Relaxed structures: ZrSi2O6

Biaxial strain was applied to ZrSi2O6 in the (001) plane. Positive strain is tensile. Indices refer to the conventional cell of the ordered crystal (C222). The atoms and the rest of the lattice relaxed, so that the only stress is the imposed one.

ZrSi2O6 (C222), +1.2% biaxial strain in the (001) plane, relaxed in r2SCAN (VASP):
{"group": "C222", "cell": {"a": 5.227, "b": 10.034, "c": 5.904}, "sites": [["O", "4g", 0, 0.2254, 0], ["O", "8l", 0.206, 0.381, 0.6888], ["Si", "4k", 0.25, 0.25, 0.8443], ["Zr", "2c", 0, 0.5, 0.5]]}

ZrSi2O6 (C222), +1.2% biaxial strain in the (001) plane, relaxed in PBE (VASP):
{"group": "C222", "cell": {"a": 5.273, "b": 10.094, "c": 5.948}, "sites": [["O", "4g", 0, 0.2242, 0], ["O", "8l", 0.2042, 0.3812, 0.6887], ["Si", "4k", 0.25, 0.25, 0.8445], ["Zr", "2c", 0, 0.5, 0.5]]}

ZrSi2O6 (C222), +2.4% biaxial strain in the (001) plane, relaxed in r2SCAN (VASP):
{"group": "C222", "cell": {"a": 5.289, "b": 10.153, "c": 5.807}, "sites": [["O", "4g", 0, 0.2259, 0], ["O", "8l", 0.2048, 0.3803, 0.6878], ["Si", "4k", 0.25, 0.25, 0.8441], ["Zr", "2c", 0, 0.5, 0.5]]}

ZrSi2O6 (C222), +2.4% biaxial strain in the (001) plane, relaxed in PBE (VASP):
{"group": "C222", "cell": {"a": 5.336, "b": 10.213, "c": 5.852}, "sites": [["O", "4g", 0, 0.2247, 0], ["O", "8l", 0.203, 0.3806, 0.6879], ["Si", "4k", 0.25, 0.25, 0.8443], ["Zr", "2c", 0, 0.5, 0.5]]}

ZrSi2O6 (C222), +3.6% biaxial strain in the (001) plane, relaxed in r2SCAN (VASP):
{"group": "C222", "cell": {"a": 5.351, "b": 10.272, "c": 5.708}, "sites": [["O", "4g", 0, 0.2263, 0], ["O", "8l", 0.2037, 0.3797, 0.6869], ["Si", "4k", 0.25, 0.25, 0.8439], ["Zr", "2c", 0, 0.5, 0.5]]}

ZrSi2O6 (C222), +3.6% biaxial strain in the (001) plane, relaxed in PBE (VASP):
{"group": "C222", "cell": {"a": 5.398, "b": 10.333, "c": 5.755}, "sites": [["O", "4g", 0, 0.225, 0], ["O", "8l", 0.2018, 0.38, 0.687], ["Si", "4k", 0.25, 0.25, 0.8441], ["Zr", "2c", 0, 0.5, 0.5]]}

ZrSi2O6 (C222), +3.6% biaxial strain in the (001) plane, other dimensions held, relaxed in r2SCAN (VASP):
{"group": "C222", "cell": {"a": 5.351, "b": 10.272, "c": 5.999}, "sites": [["O", "4g", 0, 0.225, 0], ["O", "8l", 0.1936, 0.3782, 0.691], ["Si", "4k", 0.25, 0.25, 0.8465], ["Zr", "2c", 0, 0.5, 0.5]]}

ZrSi2O6 (C222), +3.6% biaxial strain in the (001) plane, other dimensions held, relaxed in PBE (VASP):
{"group": "C222", "cell": {"a": 5.398, "b": 10.333, "c": 6.042}, "sites": [["O", "4g", 0, 0.2243, 0], ["O", "8l", 0.1926, 0.3785, 0.6905], ["Si", "4k", 0.25, 0.25, 0.8463], ["Zr", "2c", 0, 0.5, 0.5]]}
